Relaxed structures: C2H3N

Hydrostatic pressure was applied to C2H3N. The atoms and the lattice relaxed at each pressure.

C2H3N (P21/c), relaxed in r2SCAN+D3(BJ) (our DFT code):
{"group": "P2_1/c", "cell": {"a": 3.871, "b": 7.958, "c": 7.643, "beta": 98.15}, "sites": [["C", "4e", 0.083, 0.0359, 0.7488], ["C", "4e", 0.2919, 0.1472, 0.8692], ["H", "4e", 0.0566, 0.0515, 0.1767], ["H", "4e", 0.1044, 0.6084, 0.8412], ["H", "4e", 0.2503, 0.5357, 0.1727], ["N", "4e", 0.459, 0.236, 0.9664]]}

C2H3N (P21/c), relaxed in rVV10 (our DFT code):
{"group": "P2_1/c", "cell": {"a": 3.887, "b": 7.965, "c": 7.623, "beta": 98.25}, "sites": [["C", "4e", 0.0841, 0.0364, 0.748], ["C", "4e", 0.2951, 0.1487, 0.8688], ["H", "4e", 0.0538, 0.0519, 0.1763], ["H", "4e", 0.1061, 0.6089, 0.8423], ["H", "4e", 0.2503, 0.5355, 0.1702], ["N", "4e", 0.4643, 0.2384, 0.9662]]}

C2H3N (P21/c), relaxed in LDA (VASP):
{"group": "P2_1/c", "cell": {"a": 3.721, "b": 7.607, "c": 7.302, "beta": 97.49}, "sites": [["C", "4e", 0.0789, 0.0337, 0.7486], ["C", "4e", 0.2976, 0.1491, 0.8701], ["H", "4e", 0.0688, 0.0578, 0.1703], ["H", "4e", 0.1197, 0.6103, 0.8463], ["H", "4e", 0.2512, 0.5449, 0.1664], ["N", "4e", 0.4756, 0.243, 0.9694]]}

C2H3N (P21/c), relaxed in vdW-DF2 (VASP):
{"group": "P2_1/c", "cell": {"a": 3.958, "b": 8.138, "c": 7.763, "beta": 98.5}, "sites": [["C", "4e", 0.0854, 0.0371, 0.7465], ["C", "4e", 0.2917, 0.1478, 0.8674], ["H", "4e", 0.0479, 0.0503, 0.1805], ["H", "4e", 0.1015, 0.6076, 0.8415], ["H", "4e", 0.2497, 0.5312, 0.1705], ["N", "4e", 0.4562, 0.2353, 0.9642]]}

C2H3N (P21/c), relaxed in r2SCAN+D3(BJ)-ATM (our DFT code):
{"group": "P2_1/c", "cell": {"a": 3.879, "b": 7.984, "c": 7.676, "beta": 98.25}, "sites": [["C", "4e", 0.0827, 0.036, 0.7489], ["C", "4e", 0.2912, 0.147, 0.8691], ["H", "4e", 0.0571, 0.0509, 0.177], ["H", "4e", 0.1038, 0.6083, 0.841], ["H", "4e", 0.2498, 0.5356, 0.1736], ["N", "4e", 0.4579, 0.2354, 0.9662]]}

C2H3N (P21/c), relaxed in HSE06+D3(BJ) (our DFT code):
{"group": "P2_1/c", "cell": {"a": 3.966, "b": 8.078, "c": 7.771, "beta": 99.49}, "sites": [["C", "4e", 0.0867, 0.0403, 0.7485], ["C", "4e", 0.2969, 0.1502, 0.8672], ["H", "4e", 0.0475, 0.0449, 0.1778], ["H", "4e", 0.099, 0.6118, 0.8409], ["H", "4e", 0.2465, 0.531, 0.1742], ["N", "4e", 0.4647, 0.2374, 0.9621]]}

C2H3N (P21/c), at 1.5 GPa, relaxed in r2SCAN+D3(BJ) (our DFT code):
{"group": "P2_1/c", "cell": {"a": 3.715, "b": 7.735, "c": 7.412, "beta": 97.27}, "sites": [["C", "4e", 0.0785, 0.0308, 0.7468], ["C", "4e", 0.2898, 0.1457, 0.8705], ["H", "4e", 0.0668, 0.0597, 0.1762], ["H", "4e", 0.115, 0.605, 0.8454], ["H", "4e", 0.2564, 0.5419, 0.1685], ["N", "4e", 0.4589, 0.2369, 0.9713]]}

C2H3N (P21/c), at 1.5 GPa, relaxed in rVV10 (our DFT code):
{"group": "P2_1/c", "cell": {"a": 3.74, "b": 7.761, "c": 7.404, "beta": 97.29}, "sites": [["C", "4e", 0.0797, 0.0315, 0.7466], ["C", "4e", 0.2923, 0.1469, 0.8705], ["H", "4e", 0.0631, 0.0601, 0.1756], ["H", "4e", 0.1164, 0.6056, 0.8454], ["H", "4e", 0.2561, 0.5409, 0.1663], ["N", "4e", 0.463, 0.239, 0.9712]]}

C2H3N (P21/c), at 1.5 GPa, relaxed in LDA (VASP):
{"group": "P2_1/c", "cell": {"a": 3.612, "b": 7.466, "c": 7.15, "beta": 96.77}, "sites": [["C", "4e", 0.0748, 0.0294, 0.7476], ["C", "4e", 0.2945, 0.1472, 0.8713], ["H", "4e", 0.0769, 0.0646, 0.1697], ["H", "4e", 0.1287, 0.6071, 0.8488], ["H", "4e", 0.2556, 0.5496, 0.1635], ["N", "4e", 0.4731, 0.2433, 0.973]]}

C2H3N (P21/c), at 1.5 GPa, relaxed in r2SCAN+D3(BJ)-ATM (our DFT code):
{"group": "P2_1/c", "cell": {"a": 3.723, "b": 7.754, "c": 7.429, "beta": 97.33}, "sites": [["C", "4e", 0.0785, 0.0311, 0.7469], ["C", "4e", 0.2897, 0.1457, 0.8703], ["H", "4e", 0.0669, 0.059, 0.1764], ["H", "4e", 0.1143, 0.6051, 0.8453], ["H", "4e", 0.2558, 0.5417, 0.169], ["N", "4e", 0.4586, 0.2368, 0.9708]]}

C2H3N (P21/c), at 1.5 GPa, relaxed in HSE06+D3(BJ) (our DFT code):
{"group": "P2_1/c", "cell": {"a": 3.77, "b": 7.793, "c": 7.46, "beta": 97.83}, "sites": [["C", "4e", 0.08, 0.0334, 0.7471], ["C", "4e", 0.2919, 0.1474, 0.8699], ["H", "4e", 0.0629, 0.0555, 0.1761], ["H", "4e", 0.1113, 0.6072, 0.8448], ["H", "4e", 0.2533, 0.5395, 0.1698], ["N", "4e", 0.4609, 0.2378, 0.969]]}

C2H3N (P21/c), at 3 GPa, relaxed in r2SCAN+D3(BJ) (our DFT code):
{"group": "P2_1/c", "cell": {"a": 3.62, "b": 7.6, "c": 7.27, "beta": 96.75}, "sites": [["C", "4e", 0.0764, 0.0281, 0.7454], ["C", "4e", 0.2896, 0.1448, 0.8711], ["H", "4e", 0.072, 0.0646, 0.1761], ["H", "4e", 0.1215, 0.6034, 0.8478], ["H", "4e", 0.2605, 0.5452, 0.1653], ["N", "4e", 0.4601, 0.2376, 0.9742]]}

C2H3N (P21/c), at 3 GPa, relaxed in rVV10 (our DFT code):
{"group": "P2_1/c", "cell": {"a": 3.645, "b": 7.634, "c": 7.274, "beta": 96.76}, "sites": [["C", "4e", 0.0776, 0.0284, 0.7452], ["C", "4e", 0.2914, 0.1456, 0.8713], ["H", "4e", 0.0688, 0.0653, 0.1758], ["H", "4e", 0.1225, 0.6035, 0.8479], ["H", "4e", 0.2608, 0.5444, 0.1634], ["N", "4e", 0.463, 0.239, 0.9743]]}

C2H3N (P21/c), at 3 GPa, relaxed in LDA (VASP):
{"group": "P2_1/c", "cell": {"a": 3.54, "b": 7.356, "c": 7.048, "beta": 96.3}, "sites": [["C", "4e", 0.073, 0.0273, 0.7467], ["C", "4e", 0.2938, 0.1465, 0.8721], ["H", "4e", 0.0814, 0.0688, 0.1695], ["H", "4e", 0.1339, 0.6063, 0.8502], ["H", "4e", 0.259, 0.552, 0.1609], ["N", "4e", 0.4734, 0.2436, 0.9759]]}

C2H3N (P21/c), at 3 GPa, relaxed in r2SCAN+D3(BJ)-ATM (our DFT code):
{"group": "P2_1/c", "cell": {"a": 3.627, "b": 7.616, "c": 7.284, "beta": 96.81}, "sites": [["C", "4e", 0.0766, 0.0282, 0.7454], ["C", "4e", 0.2896, 0.1448, 0.871], ["H", "4e", 0.0721, 0.064, 0.1764], ["H", "4e", 0.1204, 0.6035, 0.8479], ["H", "4e", 0.2605, 0.5451, 0.1658], ["N", "4e", 0.46, 0.2373, 0.9739]]}

C2H3N (P21/c), at 3 GPa, relaxed in HSE06+D3(BJ) (our DFT code):
{"group": "P2_1/c", "cell": {"a": 3.659, "b": 7.636, "c": 7.295, "beta": 97.11}, "sites": [["C", "4e", 0.0776, 0.0299, 0.7457], ["C", "4e", 0.2911, 0.1461, 0.871], ["H", "4e", 0.069, 0.0616, 0.1758], ["H", "4e", 0.1183, 0.6052, 0.8473], ["H", "4e", 0.2586, 0.5433, 0.1663], ["N", "4e", 0.4614, 0.2382, 0.9727]]}

C2H3N (P21/c), at 6 GPa, relaxed in r2SCAN+D3(BJ) (our DFT code):
{"group": "P2_1/c", "cell": {"a": 3.494, "b": 7.424, "c": 7.081, "beta": 96.09}, "sites": [["C", "4e", 0.0748, 0.0243, 0.7426], ["C", "4e", 0.2901, 0.1431, 0.8719], ["H", "4e", 0.079, 0.0712, 0.1774], ["H", "4e", 0.1281, 0.6019, 0.8521], ["H", "4e", 0.2683, 0.5493, 0.1603], ["N", "4e", 0.4627, 0.2374, 0.9786]]}

C2H3N (P21/c), at 6 GPa, relaxed in rVV10 (our DFT code):
{"group": "P2_1/c", "cell": {"a": 3.516, "b": 7.464, "c": 7.101, "beta": 96.02}, "sites": [["C", "4e", 0.0758, 0.0247, 0.7426], ["C", "4e", 0.2914, 0.1437, 0.8721], ["H", "4e", 0.0754, 0.0722, 0.1772], ["H", "4e", 0.1298, 0.6018, 0.8515], ["H", "4e", 0.2688, 0.5481, 0.1585], ["N", "4e", 0.4649, 0.2384, 0.9789]]}

C2H3N (P21/c), at 6 GPa, relaxed in LDA (VASP):
{"group": "P2_1/c", "cell": {"a": 3.432, "b": 7.211, "c": 6.908, "beta": 95.65}, "sites": [["C", "4e", 0.0705, 0.0239, 0.7447], ["C", "4e", 0.2933, 0.1448, 0.8727], ["H", "4e", 0.0885, 0.0748, 0.1703], ["H", "4e", 0.1411, 0.605, 0.853], ["H", "4e", 0.265, 0.5557, 0.1568], ["N", "4e", 0.4744, 0.2432, 0.9798]]}

C2H3N (P21/c), at 6 GPa, relaxed in vdW-DF2 (VASP):
{"group": "P2_1/c", "cell": {"a": 3.568, "b": 7.597, "c": 7.199, "beta": 96.26}, "sites": [["C", "4e", 0.0784, 0.0254, 0.7415], ["C", "4e", 0.29, 0.1432, 0.8713], ["H", "4e", 0.0655, 0.0714, 0.1809], ["H", "4e", 0.1261, 0.6003, 0.8496], ["H", "4e", 0.2687, 0.5428, 0.1579], ["N", "4e", 0.4598, 0.2356, 0.9775]]}

C2H3N (P21/c), at 6 GPa, relaxed in r2SCAN+D3(BJ)-ATM (our DFT code):
{"group": "P2_1/c", "cell": {"a": 3.499, "b": 7.436, "c": 7.095, "beta": 96.11}, "sites": [["C", "4e", 0.0746, 0.0245, 0.7429], ["C", "4e", 0.2899, 0.1432, 0.8718], ["H", "4e", 0.0788, 0.0708, 0.1772], ["H", "4e", 0.1281, 0.6018, 0.8517], ["H", "4e", 0.2678, 0.5492, 0.1608], ["N", "4e", 0.4625, 0.2374, 0.9782]]}

C2H3N (P21/c), at 6 GPa, relaxed in HSE06+D3(BJ) (our DFT code):
{"group": "P2_1/c", "cell": {"a": 3.514, "b": 7.44, "c": 7.093, "beta": 96.26}, "sites": [["C", "4e", 0.0751, 0.0256, 0.7432], ["C", "4e", 0.291, 0.1441, 0.8721], ["H", "4e", 0.0773, 0.0693, 0.1767], ["H", "4e", 0.1268, 0.6031, 0.8513], ["H", "4e", 0.2669, 0.5481, 0.1612], ["N", "4e", 0.4634, 0.238, 0.9777]]}
